Relaxed structures: HfCu2In

In HfCu2In, every Hf atom was replaced by Sc or Y. Each began in the structure of HfCu2In, and the atoms and the lattice relaxed within its symmetry.

HfCu2In (Fm-3m), relaxed in LDA+SOC (VASP):
{"group": "Fm-3m", "cell": {"a": 6.246}, "sites": [["Cu", "8c", 0.25, 0.25, 0.25], ["Hf", "4a", 0, 0, 0], ["In", "4b", 0, 0, 0.5]]}

HfCu2In (Fm-3m), relaxed in rMS-RPBEl (VASP):
{"group": "Fm-3m", "cell": {"a": 6.35}, "sites": [["Cu", "8c", 0.25, 0.25, 0.25], ["Hf", "4a", 0, 0, 0], ["In", "4b", 0, 0, 0.5]]}

HfCu2In (Fm-3m), relaxed in rSCAN (GPAW):
{"group": "Fm-3m", "cell": {"a": 6.35}, "sites": [["Cu", "8c", 0.25, 0.25, 0.25], ["Hf", "4a", 0, 0, 0], ["In", "4b", 0, 0, 0.5]]}

HfCu2In (Fm-3m), relaxed in HSE06 (our DFT code):
{"group": "Fm-3m", "cell": {"a": 6.387}, "sites": [["Cu", "8c", 0.25, 0.25, 0.25], ["Hf", "4a", 0, 0, 0], ["In", "4b", 0, 0, 0.5]]}

HfCu2In (Fm-3m), relaxed in BLYP (SIESTA):
{"group": "Fm-3m", "cell": {"a": 6.491}, "sites": [["Cu", "8c", 0.25, 0.25, 0.25], ["Hf", "4a", 0, 0, 0], ["In", "4b", 0, 0, 0.5]]}

ScCu2In (Fm-3m), relaxed in LDA+SOC (VASP):
{"group": "Fm-3m", "cell": {"a": 6.245}, "sites": [["Cu", "8c", 0.25, 0.25, 0.25], ["In", "4b", 0, 0, 0.5], ["Sc", "4a", 0, 0, 0]]}

ScCu2In (Fm-3m), relaxed in rMS-RPBEl (VASP):
{"group": "Fm-3m", "cell": {"a": 6.391}, "sites": [["Cu", "8c", 0.25, 0.25, 0.25], ["In", "4b", 0, 0, 0.5], ["Sc", "4a", 0, 0, 0]]}

ScCu2In (Fm-3m), relaxed in rSCAN (GPAW):
{"group": "Fm-3m", "cell": {"a": 6.363}, "sites": [["Cu", "8c", 0.25, 0.25, 0.25], ["In", "4b", 0, 0, 0.5], ["Sc", "4a", 0, 0, 0]]}

ScCu2In (Fm-3m), relaxed in HSE06 (our DFT code):
{"group": "Fm-3m", "cell": {"a": 6.407}, "sites": [["Cu", "8c", 0.25, 0.25, 0.25], ["In", "4b", 0, 0, 0.5], ["Sc", "4a", 0, 0, 0]]}

ScCu2In (Fm-3m), relaxed in BLYP (SIESTA):
{"group": "Fm-3m", "cell": {"a": 6.514}, "sites": [["Cu", "8c", 0.25, 0.25, 0.25], ["In", "4b", 0, 0, 0.5], ["Sc", "4a", 0, 0, 0]]}

YCu2In (Fm-3m), relaxed in LDA+SOC (VASP):
{"group": "Fm-3m", "cell": {"a": 6.465}, "sites": [["Cu", "8c", 0.25, 0.25, 0.25], ["In", "4b", 0, 0, 0.5], ["Y", "4a", 0, 0, 0]]}

YCu2In (Fm-3m), relaxed in rMS-RPBEl (VASP):
{"group": "Fm-3m", "cell": {"a": 6.616}, "sites": [["Cu", "8c", 0.25, 0.25, 0.25], ["In", "4b", 0, 0, 0.5], ["Y", "4a", 0, 0, 0]]}

YCu2In (Fm-3m), relaxed in rSCAN (GPAW):
{"group": "Fm-3m", "cell": {"a": 6.594}, "sites": [["Cu", "8c", 0.25, 0.25, 0.25], ["In", "4b", 0, 0, 0.5], ["Y", "4a", 0, 0, 0]]}

YCu2In (Fm-3m), relaxed in HSE06 (our DFT code):
{"group": "Fm-3m", "cell": {"a": 6.641}, "sites": [["Cu", "8c", 0.25, 0.25, 0.25], ["In", "4b", 0, 0, 0.5], ["Y", "4a", 0, 0, 0]]}

YCu2In (Fm-3m), relaxed in BLYP (SIESTA):
{"group": "Fm-3m", "cell": {"a": 6.745}, "sites": [["Cu", "8c", 0.25, 0.25, 0.25], ["In", "4b", 0, 0, 0.5], ["Y", "4a", 0, 0, 0]]}

YCu2In (Fm-3m), held on the lattice of HfCu2In, relaxed in r2SCAN (our DFT code):
{"group": "Fm-3m", "cell": {"a": 6.349}, "sites": [["Cu", "8c", 0.25, 0.25, 0.25], ["In", "4b", 0, 0, 0.5], ["Y", "4a", 0, 0, 0]]}

YCu2In (Fm-3m), held on the lattice of HfCu2In, relaxed in PBEsol (our DFT code):
{"group": "Fm-3m", "cell": {"a": 6.314}, "sites": [["Cu", "8c", 0.25, 0.25, 0.25], ["In", "4b", 0, 0, 0.5], ["Y", "4a", 0, 0, 0]]}

YCu2In (Fm-3m), held on the lattice of HfCu2In, relaxed in LDA+SOC (VASP):
{"group": "Fm-3m", "cell": {"a": 6.246}, "sites": [["Cu", "8c", 0.25, 0.25, 0.25], ["In", "4b", 0, 0, 0.5], ["Y", "4a", 0, 0, 0]]}

YCu2In (Fm-3m), held on the lattice of HfCu2In, relaxed in rMS-RPBEl (VASP):
{"group": "Fm-3m", "cell": {"a": 6.35}, "sites": [["Cu", "8c", 0.25, 0.25, 0.25], ["In", "4b", 0, 0, 0.5], ["Y", "4a", 0, 0, 0]]}

YCu2In (Fm-3m), held on the lattice of HfCu2In, relaxed in rSCAN (GPAW):
{"group": "Fm-3m", "cell": {"a": 6.35}, "sites": [["Cu", "8c", 0.25, 0.25, 0.25], ["In", "4b", 0, 0, 0.5], ["Y", "4a", 0, 0, 0]]}

YCu2In (Fm-3m), held on the lattice of HfCu2In, relaxed in HSE06 (our DFT code):
{"group": "Fm-3m", "cell": {"a": 6.387}, "sites": [["Cu", "8c", 0.25, 0.25, 0.25], ["In", "4b", 0, 0, 0.5], ["Y", "4a", 0, 0, 0]]}

YCu2In (Fm-3m), held on the lattice of HfCu2In, relaxed in BLYP (SIESTA):
{"group": "Fm-3m", "cell": {"a": 6.491}, "sites": [["Cu", "8c", 0.25, 0.25, 0.25], ["In", "4b", 0, 0, 0.5], ["Y", "4a", 0, 0, 0]]}
